Relaxed structures: Nb2Cu

Films of Nb2Cu were cut with (001) or (100) faces. Each has the bulk's composition, and bare surfaces. The in-plane lattice was held at the bulk's, and all atoms relaxed.

Nb2Cu (P4/nmm), relaxed in r2SCAN:
{"group": "P4/nmm", "origin": 2, "cell": {"a": 3.266, "c": 9.038}, "sites": [["Cu", "2c", 0.25, 0.25, 0.5678], ["Nb", "2c", 0.25, 0.25, 0.2729], ["Nb", "2c", 0.25, 0.25, 0.9107]]}

The (001) surface of Nb2Cu (P4/nmm), 9.0 Å film, relaxed in r2SCAN:
6
Lattice="3.2655 0 0 0 3.2655 0 0 0 20.364" pbc="T T F"
Nb 1.633 0 6.682
Nb 0 1.633 8.099
Cu 1.633 0 9.581
Cu 0 1.633 10.783
Nb 1.633 0 12.265
Nb 0 1.633 13.682

The (001) surface of Nb2Cu (P4/nmm), 9.0 Å film, relaxed in PBEsol:
6
Lattice="3.2411 0 0 0 3.2411 0 0 0 20.364" pbc="T T F"
Nb 1.621 0 6.705
Nb 0 1.621 8.112
Cu 1.621 0 9.583
Cu 0 1.621 10.781
Nb 1.621 0 12.252
Nb 0 1.621 13.659

The (100) surface of Nb2Cu (P4/nmm), 8.1 Å film, relaxed in r2SCAN:
15
Lattice="3.2655 0 0 0 9.0383 0 0 0 19.4824" pbc="T T F"
Nb 0 8.172 6.601
Nb 0 2.338 6.698
Cu 0 5.108 6.715
Nb 1.633 0.819 8.083
Nb 1.633 6.629 8.059
Cu 1.633 3.931 8.158
Nb 0 2.525 9.741
Cu 0 5.233 9.741
Nb 0 8.304 9.741
Cu 1.633 3.931 11.325
Nb 1.633 0.819 11.4
Nb 1.633 6.629 11.423
Nb 0 2.338 12.785
Cu 0 5.108 12.768
Nb 0 8.172 12.882

The (100) surface of Nb2Cu (P4/nmm), 8.1 Å film, relaxed in PBEsol:
15
Lattice="3.2411 0 0 0 8.9667 0 0 0 19.4824" pbc="T T F"
Nb 0 8.121 6.626
Nb 0 2.323 6.706
Cu 0 5.074 6.711
Nb 1.621 0.81 8.098
Nb 1.621 6.573 8.07
Cu 1.621 3.895 8.165
Nb 0 2.495 9.741
Cu 0 5.186 9.741
Nb 0 8.229 9.741
Cu 1.621 3.895 11.318
Nb 1.621 0.81 11.385
Nb 1.621 6.573 11.412
Nb 0 2.323 12.777
Cu 0 5.074 12.772
Nb 0 8.121 12.857
